Relaxed structures: BN

In BN, one B atom in 18 (site 1 of 2) was replaced by Al, Si or Ge. All runs used one cell of 36 atoms, in which the atoms and the lattice relaxed.

Al substituting for B (site 1 of 2) in BN (P-6m2), 1 in 18, relaxed in r2SCAN+rVV10 (VASP):
{"group": "R3m", "cell": {"a": 7.563, "c": 19.228}, "sites": [["Al", "3a", 0, 0, 0.9551], ["B", "3a", 0, 0, 0.3456], ["B", "3a", 0, 0, 0.6688], ["B", "9b", 0.1086, 0.5543, 0.4998], ["B", "9b", 0.1106, 0.2211, 0.5031], ["B", "9b", 0.1111, 0.2221, 0.1652], ["B", "18c", 0.0025, 0.3305, 0.3349], ["N", "9b", 0.0856, 0.5428, 0.6552], ["N", "9b", 0.111, 0.5555, 0.3342], ["N", "9b", 0.1111, 0.5555, 0.0127], ["N", "9b", 0.2211, 0.1105, 0.8371], ["N", "9b", 0.2218, 0.1109, 0.1639], ["N", "9b", 0.2221, 0.4442, 0.1693]]}

Al substituting for B (site 1 of 2) in BN (P-6m2), 1 in 18, relaxed in rev-vdW-DF2 (VASP):
{"group": "R3m", "cell": {"a": 7.59, "c": 19.267}, "sites": [["Al", "3a", 0, 0, 0.9552], ["B", "3a", 0, 0, 0.3456], ["B", "3a", 0, 0, 0.6687], ["B", "9b", 0.1087, 0.5543, 0.4996], ["B", "9b", 0.1106, 0.2211, 0.5029], ["B", "9b", 0.1111, 0.2221, 0.1654], ["B", "18c", 0.0027, 0.3306, 0.3349], ["N", "9b", 0.0854, 0.5427, 0.6555], ["N", "9b", 0.111, 0.5555, 0.3342], ["N", "9b", 0.1111, 0.2222, 0.3459], ["N", "9b", 0.2212, 0.1106, 0.8367], ["N", "9b", 0.2218, 0.1109, 0.1642], ["N", "9b", 0.2221, 0.4442, 0.1692]]}

Si substituting for B (site 1 of 2) in BN (P-6m2), 1 in 18, spin-polarized, relaxed in r2SCAN+rVV10 (VASP):
{"group": "R3m", "cell": {"a": 7.556, "c": 20.36}, "sites": [["B", "3a", 0, 0, 0.3433], ["B", "3a", 0, 0, 0.6697], ["B", "9b", 0.111, 0.5555, 0.4959], ["B", "9b", 0.111, 0.222, 0.4972], ["B", "9b", 0.1111, 0.2222, 0.1644], ["B", "18c", 0.001, 0.3376, 0.0052], ["N", "9b", 0.0949, 0.5475, 0.6673], ["N", "9b", 0.1109, 0.2219, 0.3434], ["N", "9b", 0.1111, 0.2221, 0.6697], ["N", "9b", 0.222, 0.444, 0.4952], ["N", "9b", 0.2222, 0.4444, 0.831], ["N", "9b", 0.2222, 0.4444, 0.1648], ["Si", "3a", 0, 0, 0.9689]]}

Ge substituting for B (site 1 of 2) in BN (P-6m2), 1 in 18, spin-polarized, relaxed in r2SCAN+rVV10 (VASP):
{"group": "R3m", "cell": {"a": 7.562, "c": 20.802}, "sites": [["B", "3a", 0, 0, 0.3481], ["B", "3a", 0, 0, 0.6712], ["B", "9b", 0.1107, 0.5553, 0.4943], ["B", "9b", 0.1109, 0.2219, 0.4961], ["B", "9b", 0.1111, 0.2222, 0.1627], ["B", "18c", 0.0012, 0.3383, 0.007], ["Ge", "3a", 0, 0, 0.9605], ["N", "9b", 0.0896, 0.5448, 0.6668], ["N", "9b", 0.111, 0.2221, 0.6709], ["N", "9b", 0.1111, 0.2221, 0.3482], ["N", "9b", 0.2221, 0.4442, 0.4942], ["N", "9b", 0.2222, 0.4444, 0.1637], ["N", "9b", 0.2222, 0.4444, 0.8292]]}

Ge substituting for B (site 1 of 2) in BN (P-6m2), 1 in 18, spin-polarized, relaxed in rev-vdW-DF2 (VASP):
{"group": "R3m", "cell": {"a": 7.586, "c": 20.919}, "sites": [["B", "3a", 0, 0, 0.3286], ["B", "3a", 0, 0, 0.6516], ["B", "9b", 0.2218, 0.1109, 0.5041], ["B", "9b", 0.222, 0.444, 0.8393], ["B", "9b", 0.2222, 0.1111, 0.8375], ["B", "18c", 0.0048, 0.3345, 0.3261], ["Ge", "3a", 0, 0, 0.0401], ["N", "9b", 0.1109, 0.5554, 0.8393], ["N", "9b", 0.111, 0.5555, 0.1698], ["N", "9b", 0.1111, 0.5555, 0.5044], ["N", "9b", 0.2115, 0.4229, 0.6663], ["N", "9b", 0.2221, 0.111, 0.3288], ["N", "9b", 0.2221, 0.111, 0.6516]]}
